Relaxed structures: HgZn4S2Te3

Films of HgZn4S2Te3 with (11-20) faces were cut to different thicknesses. Each has the bulk's composition, and bare surfaces. Indices refer to the conventional cell of the ordered crystal (R3m). The in-plane lattice was held at the bulk's, and all atoms relaxed.

HgZn4S2Te3 (R3m), relaxed in r2SCAN+rVV10:
{"group": "R3m", "cell": {"a": 4.153, "c": 51.529}, "sites": [["Hg", "3a", 0, 0, 0.1026], ["S", "3a", 0, 0, 0.3466], ["S", "3a", 0, 0, 0.553], ["Te", "3a", 0, 0, 0.1558], ["Te", "3a", 0, 0, 0.7428], ["Te", "3a", 0, 0, 0.9493], ["Zn", "3a", 0, 0, 0.3017], ["Zn", "3a", 0, 0, 0.5081], ["Zn", "3a", 0, 0, 0.6918], ["Zn", "3a", 0, 0, 0.8984]]}

The (11-20) surface of HgZn4S2Te3 (R3m), 4.1 Å film, relaxed in r2SCAN:
20
Lattice="17.4141 -0.0019 0 -1.0017 7.167 0 0 0 15.0724" pbc="T T F"
Te 12.665 5.393 5.957
Te 9.233 2.132 6.133
Te 2.205 3.801 6.194
S 16.591 1.023 6.704
S 5.25 6.543 6.719
Hg 11.699 3.022 7.108
Zn 4.487 4.452 7.234
Zn 14.867 6.063 7.154
Zn 1.297 1.628 7.275
Zn 7.371 7.144 7.307
Zn 4.988 0.868 7.838
Zn 7.872 3.56 7.766
Zn 0.796 5.211 7.798
Zn 15.368 2.48 7.919
Hg 11.198 6.606 7.965
S 5.751 2.959 8.353
S 16.09 4.607 8.368
Te 2.705 0.217 8.879
Te 8.732 5.715 8.94
Te 13.166 1.809 9.116

The (11-20) surface of HgZn4S2Te3 (R3m), 4.1 Å film, relaxed in PBEsol:
20
Lattice="17.289 0 0 -0.9937 7.11 0 0 0 15.0724" pbc="T T F"
Te 12.574 5.345 5.971
Te 9.167 2.125 6.133
Te 2.19 3.771 6.19
S 16.472 1.014 6.677
S 5.21 6.497 6.692
Hg 11.611 2.998 7.112
Zn 4.458 4.418 7.237
Zn 14.766 6.01 7.163
Zn 1.289 1.611 7.274
Zn 7.316 7.093 7.306
Zn 4.955 0.863 7.835
Zn 7.813 3.538 7.767
Zn 0.792 5.166 7.798
Zn 15.263 2.455 7.909
Hg 11.114 6.553 7.96
S 5.707 2.942 8.381
S 15.975 4.569 8.396
Te 2.687 0.216 8.882
Te 8.671 5.68 8.939
Te 13.071 1.79 9.102

The (11-20) surface of HgZn4S2Te3 (R3m), 4.1 Å film, relaxed in r2SCAN+rVV10:
20
Lattice="17.3432 0.0031 0 -0.9955 7.1231 0 0 0 15.0724" pbc="T T F"
Te 12.614 5.357 5.946
Te 9.202 2.123 6.126
Te 2.195 3.782 6.187
S 16.518 1.027 6.687
S 5.233 6.507 6.703
Hg 11.655 3.002 7.118
Zn 4.47 4.425 7.236
Zn 14.803 6.031 7.154
Zn 1.289 1.619 7.274
Zn 7.347 7.102 7.307
Zn 4.968 0.863 7.837
Zn 7.845 3.54 7.766
Zn 0.791 5.18 7.799
Zn 15.3 2.469 7.919
Hg 11.157 6.563 7.954
S 5.731 2.945 8.369
S 16.02 4.589 8.385
Te 2.693 0.221 8.886
Te 8.704 5.684 8.946
Te 13.112 1.795 9.126

The (11-20) surface of HgZn4S2Te3 (R3m), 6.2 Å film, relaxed in r2SCAN:
30
Lattice="17.4141 -0.0019 0 -1.0017 7.167 0 0 0 17.1448" pbc="T T F"
Te 12.696 5.504 5.983
Te 8.843 2.419 6.201
Te 2.077 3.972 6.255
S 16.537 1.032 6.641
Hg 11.467 3.093 6.656
S 5.133 6.62 6.651
Zn 1.283 1.632 6.924
Zn 8.307 0.017 6.963
Zn 15.025 5.99 7.033
Zn 4.49 4.459 7.082
Te 2.704 0.24 8.572
Zn 5.329 0.56 8.572
Te 13.09 1.841 8.572
Zn 15.72 2.12 8.572
S 5.621 3.04 8.572
Zn 7.995 3.332 8.572
S 16.102 4.593 8.572
Zn 1.067 4.84 8.572
Te 8.833 5.857 8.572
Hg 11.823 6.201 8.572
Zn 4.49 4.459 10.063
Zn 15.025 5.99 10.112
Zn 8.307 0.017 10.182
Zn 1.283 1.632 10.221
S 16.537 1.032 10.504
Hg 11.467 3.093 10.489
S 5.133 6.62 10.494
Te 8.843 2.419 10.944
Te 2.077 3.972 10.89
Te 12.696 5.504 11.162

The (11-20) surface of HgZn4S2Te3 (R3m), 6.2 Å film, relaxed in PBEsol:
30
Lattice="17.289 0 0 -0.9937 7.11 0 0 0 17.1448" pbc="T T F"
Te 12.592 5.477 6.007
Te 8.792 2.407 6.211
Te 2.061 3.948 6.266
S 16.407 1.03 6.639
Hg 11.398 3.08 6.683
S 5.096 6.572 6.651
Zn 1.27 1.621 6.947
Zn 8.253 0.023 6.984
Zn 4.459 4.423 7.106
Zn 14.906 5.944 7.06
Te 2.693 0.228 8.572
Zn 5.303 0.554 8.572
Te 13.001 1.823 8.572
Zn 15.619 2.103 8.572
S 5.593 3 8.572
Zn 7.951 3.277 8.572
S 15.99 4.544 8.572
Zn 1.062 4.789 8.572
Te 8.776 5.791 8.572
Hg 11.687 6.158 8.572
Zn 4.459 4.423 10.039
Zn 14.906 5.944 10.085
Zn 8.253 0.023 10.161
Zn 1.27 1.621 10.197
S 16.407 1.03 10.506
Hg 11.398 3.08 10.462
S 5.096 6.572 10.494
Te 8.792 2.407 10.933
Te 2.061 3.948 10.879
Te 12.592 5.477 11.138

The (11-20) surface of HgZn4S2Te3 (R3m), 6.2 Å film, relaxed in r2SCAN+rVV10:
30
Lattice="17.3432 0.0031 0 -0.9955 7.1231 0 0 0 17.1448" pbc="T T F"
Te 12.641 5.471 5.981
Te 8.801 2.419 6.202
Te 2.065 3.956 6.254
S 16.462 1.036 6.639
Hg 11.419 3.069 6.676
S 5.115 6.587 6.65
Zn 1.275 1.622 6.928
Zn 8.28 0.022 6.968
Zn 14.96 5.955 7.035
Zn 4.472 4.433 7.085
Te 2.696 0.24 8.572
Zn 5.314 0.564 8.572
Te 13.038 1.82 8.572
Zn 15.659 2.118 8.572
S 5.602 3.021 8.572
Zn 7.969 3.315 8.572
S 16.038 4.566 8.572
Zn 1.068 4.806 8.572
Te 8.814 5.828 8.572
Hg 11.793 6.136 8.572
Zn 4.472 4.433 10.06
Zn 14.96 5.955 10.109
Zn 8.28 0.022 10.176
Zn 1.275 1.622 10.217
S 16.462 1.036 10.506
Hg 11.419 3.069 10.468
S 5.115 6.587 10.494
Te 8.801 2.419 10.943
Te 2.065 3.956 10.891
Te 12.641 5.471 11.164

The (11-20) surface of HgZn4S2Te3 (R3m), 8.3 Å film, relaxed in r2SCAN:
40
Lattice="17.4141 -0.0019 0 -1.0017 7.167 0 0 0 19.2173" pbc="T T F"
Te 12.783 5.442 5.78
Te 8.897 2.414 6.085
Te 2.116 3.952 6.186
S 16.545 1.03 6.741
Hg 11.504 3.13 6.697
S 5.062 6.65 6.759
Zn 8.223 0.107 7.031
Zn 1.281 1.681 7.031
Zn 14.95 5.999 7.133
Zn 4.441 4.48 7.238
Hg 11.464 6.365 8.047
Zn 8 3.376 8.367
Zn 0.98 4.897 8.367
Zn 5.275 0.636 8.603
Te 13.07 1.865 8.642
Zn 15.697 2.175 8.566
S 5.655 3.072 8.634
S 16.059 4.621 8.625
Te 8.683 5.909 8.628
Te 2.647 0.266 8.677
Te 2.146 3.85 10.54
S 16.56 1.037 10.592
Te 9.184 2.326 10.589
Zn 4.775 4.22 10.615
Te 12.569 5.449 10.576
S 5.155 6.656 10.583
Zn 15.197 5.758 10.651
Zn 1.48 1.313 10.85
Zn 7.499 6.959 10.85
Hg 11.965 2.782 11.17
Zn 4.942 0.896 11.98
Zn 15.451 2.415 12.084
Zn 7.723 3.691 12.186
Zn 0.78 5.264 12.186
S 5.563 3.067 12.458
S 16.044 4.614 12.476
Hg 11.003 6.713 12.52
Te 2.617 0.369 13.032
Te 8.396 5.998 13.132
Te 13.284 1.858 13.438

The (11-20) surface of HgZn4S2Te3 (R3m), 8.3 Å film, relaxed in PBEsol:
40
Lattice="17.289 0 0 -0.9937 7.11 0 0 0 19.2173" pbc="T T F"
Te 12.679 5.414 5.809
Te 8.847 2.404 6.102
Te 2.103 3.927 6.2
S 16.416 1.03 6.747
Hg 11.432 3.118 6.734
S 5.017 6.605 6.768
Zn 8.163 0.117 7.061
Zn 1.269 1.673 7.064
Zn 14.832 5.955 7.162
Zn 4.407 4.447 7.271
Hg 11.373 6.297 8.082
Zn 7.95 3.34 8.372
Zn 0.971 4.851 8.37
Zn 5.244 0.632 8.618
Zn 15.592 2.157 8.581
S 5.623 3.041 8.646
S 15.942 4.579 8.638
Te 8.624 5.858 8.645
Te 2.631 0.258 8.697
Te 12.977 1.841 8.652
Te 2.134 3.813 10.52
S 16.439 1.024 10.58
Te 9.121 2.303 10.572
Zn 4.748 4.187 10.6
Te 12.48 5.396 10.565
Zn 15.095 5.712 10.636
S 5.126 6.596 10.571
Zn 1.468 1.296 10.847
Zn 7.453 6.895 10.846
Hg 11.87 2.742 11.136
Zn 4.904 0.892 11.947
Zn 15.329 2.4 12.055
Zn 7.666 3.672 12.156
Zn 0.772 5.228 12.153
S 5.514 3.05 12.45
S 15.919 4.585 12.47
Hg 10.935 6.673 12.483
Te 2.6 0.372 13.018
Te 8.35 5.959 13.115
Te 13.176 1.859 13.408

The (11-20) surface of HgZn4S2Te3 (R3m), 8.3 Å film, relaxed in r2SCAN+rVV10:
40
Lattice="17.3432 0.0031 0 -0.9955 7.1231 0 0 0 19.2173" pbc="T T F"
Te 12.733 5.403 5.778
Te 8.865 2.412 6.089
Te 2.107 3.933 6.185
S 16.469 1.035 6.742
Hg 11.46 3.109 6.738
S 5.04 6.618 6.759
Zn 8.191 0.115 7.043
Zn 1.273 1.672 7.043
Zn 14.882 5.966 7.142
Zn 4.422 4.454 7.247
Hg 11.415 6.318 8.035
Zn 7.973 3.356 8.367
Zn 0.978 4.862 8.366
Zn 5.258 0.638 8.607
Zn 15.637 2.17 8.573
S 5.637 3.055 8.642
S 15.994 4.597 8.632
Te 8.654 5.878 8.638
Te 2.638 0.264 8.686
Te 13.019 1.846 8.664
Te 2.14 3.826 10.531
S 16.492 1.035 10.585
Te 9.152 2.317 10.579
Zn 4.76 4.199 10.61
Te 12.521 5.408 10.553
Zn 15.139 5.732 10.644
S 5.139 6.616 10.576
Zn 1.476 1.301 10.851
Zn 7.475 6.917 10.85
Hg 11.913 2.757 11.182
Zn 4.92 0.893 11.97
Zn 15.38 2.404 12.075
Zn 7.694 3.677 12.174
Zn 0.775 5.234 12.175
S 5.538 3.056 12.458
S 15.971 4.596 12.476
Hg 10.962 6.671 12.479
Te 2.605 0.371 13.032
Te 8.368 5.974 13.128
Te 13.23 1.841 13.44
